Crystal record: La2Ni5Si4 (Fmmm)

The starting structure is that of La2Rh5B4 (Fmmm), with Rh replaced by Ni, and B replaced by Si.

Method
VASP relaxed the atoms and the lattice in PBE, with PBE PAW potentials (Si, Ni_pv, La), a 520 eV cutoff, Gaussian smearing of 0.1 eV and 6×6×6 k-points along the computed cell's own vectors. The spins are collinear and spin–orbit coupling is left out, so no moment has an orbital part. An atom's moment is the part within a sphere round it, so the atoms' moments needn't add up to the cell's.

Computing times, on virtual CPUs of a shared server
Method | k-points | Work | Runs | Total CPU time
PBE (VASP) | 6×6×6 | 1 cell of 11 atoms, relaxed | 10 | 17 h
A total includes any relaxation, mostly from another method's geometry, and further runs for band edges, spin states, other properties or references, whose cells and meshes can differ.

A machine-learned potential finds that the relaxed structure, once disturbed, distorts and gains about 23 meV per atom or more. The PBE formation energy is against the pure elements, each relaxed by the same method, and has no fitted corrections. In a test on known compounds, such values lay typically 0.05 eV per atom from measured enthalpies, and over 0.18 in one case of ten. It doesn't show whether the crystal is stable against other compounds.

Structure
The crystal is orthorhombic, Fmmm (No. 69), with a = 5.572 Å, b = 9.786 Å, c = 12.923 Å. These and the sites are of the conventional cell, and the computed one has 11 atoms.

Element | Site | Position | Spin moment in PBE (μB)
Si | 16m | 0, 0.3459, 0.1303 | 0.00
Ni | 8f | 1/4, 1/4, 1/4 | 0.00
Ni | 8e | 1/4, 1/4, 0 | 0.00
Ni | 4b | 0, 0, 1/2 | 0.00
La | 8i | 0, 0, 0.1390 | 0.00

Results
Net spin moment of the 11-atom cell: PBE gives 0.00 μB
Formation energy: PBE gives −0.666 eV/atom
Volume: PBE gives 16.01 Å³ per atom

In PBE the state given has no atom with a moment of 0.1 μB or more, and no gap or one of under 0.1 eV. Its spins started with sizes of 1.5 μB on Ni. The crystal was first relaxed from a start with parallel spins, and two other patterns of signs were then tried at that geometry. Both ended with much the same moments as the first. An order that wasn't tried may lie lower. The relaxation kept the symmetry of the atoms and their starting spins. Any distortions of under 0.02 Å were then averaged out.